Relaxed structures: WSi2

A uniaxial stress strained WSi2 along [100]. Positive strain is tensile. The atoms and the rest of the lattice relaxed, so that the only stress is the imposed one.

WSi2 (I4/mmm), -0.75% uniaxial strain along [100], relaxed in PBE (VASP):
{"group": "Immm", "cell": {"a": 3.205, "b": 3.235, "c": 7.877}, "sites": [["Si", "4i", 0, 0, 0.3344], ["W", "2a", 0, 0, 0]]}

WSi2 (I4/mmm), -1.5% uniaxial strain along [100], relaxed in PBE (VASP):
{"group": "Immm", "cell": {"a": 3.181, "b": 3.241, "c": 7.885}, "sites": [["Si", "4i", 0, 0, 0.3343], ["W", "2a", 0, 0, 0]]}

WSi2 (I4/mmm), -2.25% uniaxial strain along [100], relaxed in PBE (VASP):
{"group": "Immm", "cell": {"a": 3.157, "b": 3.248, "c": 7.894}, "sites": [["Si", "4i", 0, 0, 0.3343], ["W", "2a", 0, 0, 0]]}

WSi2 (I4/mmm), -2.25% uniaxial strain along [100], other dimensions held, relaxed in PBE (VASP):
{"group": "Immm", "cell": {"a": 3.157, "b": 3.229, "c": 7.869}, "sites": [["Si", "4i", 0, 0, 0.3341], ["W", "2a", 0, 0, 0]]}
